Relaxed structures: GeO2

One point defect at a time was put into GeO2: O vacancy; Ge vacancy. The perfect cell has 24 atoms. Its lattice was held, and the atoms relaxed.

A neutral O vacancy in GeO2 (P42/mnm), 24-atom cell, relaxed in LDA (CP2K):
{"group": "Imm2", "cell": {"a": 6.179, "b": 11.411, "c": 6.179}, "sites": [["Ge", "2a", 0, 0, 0.0093], ["Ge", "2b", 0, 0.5, 0.9984], ["Ge", "4d", 0, 0.1187, 0.5134], ["Ge", "4d", 0, 0.2503, 0.0027], ["Ge", "4d", 0, 0.3741, 0.4962], ["O", "2a", 0, 0, 0.2997], ["O", "2b", 0, 0.5, 0.3058], ["O", "2b", 0, 0.5, 0.6915], ["O", "4d", 0, 0.2459, 0.3087], ["O", "4d", 0, 0.2528, 0.6953], ["O", "8e", 0.1926, 0.124, 0.9879], ["O", "8e", 0.1928, 0.3761, 0.0043]]}
